Relaxed structures: TaSe4

In TaSe4, a fraction x of the Ta atoms was replaced by Nb. Every composition used one cell of 10 atoms with 2 of these sites, and the atoms and the lattice relaxed.

TaSe4 (P4/mcc), relaxed in PBE (VASP):
{"group": "P4/mcc", "cell": {"a": 6.007, "c": 6.473}, "sites": [["Se", "8m", 0.1346, 0.3315, 0.5], ["Ta", "2a", 0, 0, 0.25]]}

NbSe4 (P4/mcc), relaxed in PBE (VASP):
{"group": "P4/mcc", "cell": {"a": 5.988, "c": 6.48}, "sites": [["Nb", "2a", 0, 0, 0.25], ["Se", "8m", 0.1349, 0.3334, 0.5]]}
